CrCo4Si2 (Pnma)

The starting structure is that of Ru4Si3 (Pnma), with the Si on one of its sites replaced by Cr, and Ru replaced by Co.

Method
VASP relaxed the atoms and the lattice in PBE, with PBE PAW potentials (Si, Cr_pv, Co), a 520 eV cutoff, Gaussian smearing of 0.1 eV and 6×7×2 k-points along the computed cell's own vectors. The spins are collinear and spin–orbit coupling is left out, so no moment has an orbital part. An atom's moment is the part within a sphere round it, so the atoms' moments needn't add up to the cell's. In a test, such moments on V to Ni lay typically 0.2 to 0.4 μB from measured ordered moments. In a test, a search of spin orders like the one below ended with antiparallel spins for three in four known antiferromagnets, and with parallel ones for seven in eight ferromagnets.

Computing times, on virtual CPUs of a shared server
Method | k-points | Work | Runs | Total CPU time
PBE (VASP) | 6×7×2 | 1 cell of 28 atoms, relaxed | 12 | 23 h
A total includes any relaxation, mostly from another method's geometry, and further runs for band edges, spin states, other properties or references, whose cells and meshes can differ.

The atoms moved far, or the cell changed much in shape, as it relaxed. So its bonds may not be those of the starting structure. The PBE formation energy is against the pure elements, each relaxed by the same method, and has no fitted corrections. In a test on known compounds, such values lay typically 0.05 eV per atom from measured enthalpies, and over 0.18 in one case of ten. It doesn't show whether the crystal is stable against other compounds.

Structure
The crystal is orthorhombic (Pnma). Its 28-atom cell in fractional coordinates:
a, b, c = 4.884, 3.739, 16.742 Å; α, β, γ = 90°, 90°, 90°
Si 0.3095 0.75 0.5405
Si 0.6905 0.25 0.4595
Si 0.8095 0.75 0.9595
Si 0.1905 0.25 0.0405
Si 0.2838 0.75 0.8216
Si 0.7162 0.25 0.1784
Si 0.7838 0.75 0.6784
Si 0.2162 0.25 0.3216
Cr 0.465 0.75 0.1164
Cr 0.535 0.25 0.8836
Cr 0.965 0.75 0.3836
Cr 0.035 0.25 0.6164
Co 0.8945 0.75 0.238
Co 0.1055 0.25 0.762
Co 0.3945 0.75 0.262
Co 0.6055 0.25 0.738
Co 0.4676 0.75 0.408
Co 0.5324 0.25 0.592
Co 0.9676 0.75 0.092
Co 0.0324 0.25 0.908
Co 0.3304 0.75 0.9693
Co 0.6696 0.25 0.0307
Co 0.8304 0.75 0.5307
Co 0.1696 0.25 0.4693
Co 0.3001 0.75 0.6791
Co 0.6999 0.25 0.3209
Co 0.8001 0.75 0.8209
Co 0.1999 0.25 0.1791

Spin moments in μB, in the same order of atoms:
PBE: 0.02 −0.02 −0.02 0.02 −0.01 0.01 0.01 −0.01 −1.90 1.90 1.90 −1.90 −0.14 0.14 0.14 −0.14 0.18 −0.18 −0.18 0.18 −0.07 0.07 0.07 −0.07 −0.16 0.16 0.16 −0.16

Results
Net spin moment of the 28-atom cell: PBE gives 0.01 μB
Formation energy: PBE gives −0.321 eV/atom
Volume: PBE gives 10.92 Å³ per atom

In PBE the state given has antiparallel spins that cancel, and no gap or one of under 0.1 eV. Its spins started with sizes of 3 μB on Cr. The crystal was first relaxed from a start with parallel spins, and two other patterns of signs were then tried at that geometry. The lower lay 24 meV per atom of Cr below the first state, so it was relaxed in its turn and is the one given. The first had parallel spins, with a net moment of 7.45 μB for this cell. An order that wasn't tried may lie lower. The relaxation kept the symmetry of the atoms and their starting spins. Any distortions of under 0.02 Å were then averaged out.